Crystal record: NiCdInZn (P4mm)

NiCdInZn was derived from PtCd2Zn (P4/mmm; itself made from AgCd by substitution) by replacing 50% of the Cd by In in an ordered pattern, then replacing Pt by Ni.

How was it computed?
We optimised the atoms and lattice with plane-wave PBEsol in VASP, keeping the symmetry. For comparison we relaxed it with the machine-learned potential MACE-MPA-0.

Computing times, on virtual CPUs of a shared server
Method | k-points | One run
PBEsol (VASP) | 10×10×6 | 68 s on 1 CPU
MACE-MPA-0 | n/a | under 1 s on 1 CPU
One run is the wall time to compute the 4-atom cell from scratch, at fixed geometry with those k-points, plus any analysis of its bands, orbitals and charges, which differs between methods.

A machine-learned potential finds that this structure, once disturbed, distorts and gains at least 17 meV per atom. The density of states is a broadened average over interpolated bands, and can be 20% or more from the value at the Fermi level itself. The properties listed below are for a state with no moment on Ni. The Fermi velocity is from interpolated bands, which at times puts it 10 to 20% too low.

Where are the atoms?
The crystal is tetragonal (P4mm). Its primitive cell in extended XYZ format, in Å:
4
Lattice="0 3.3791 0 0 0 3.3791 5.7366 0 0" pbc="T T T"
Zn 5.692 0 0
In 1.542 1.69 1.69
Cd 4.284 1.69 1.69
Ni 2.823 0 0

What does the calculation predict?
Property | Method and value
Formation energy (eV/atom) | PBEsol gives 0.030, MACE-MPA-0 gives 0.060
Volume per atom (Å³) | PBEsol gives 16.38, MACE-MPA-0 gives 17.31
Bulk modulus (GPa) | MACE-MPA-0 gives 76
Density of states at E_F (states/eV per atom) | PBEsol gives 0.34
Mean Fermi velocity (10⁵ m/s) | PBEsol gives 7.6

It has no band gap in PBEsol.

What is known of its stability?
At 0 K, MACE-MPA-0 finds it unstable, with imaginary vibration in a supercell of 16 atoms (down to 62i cm⁻¹). In PBEsol it is unstable against its elements.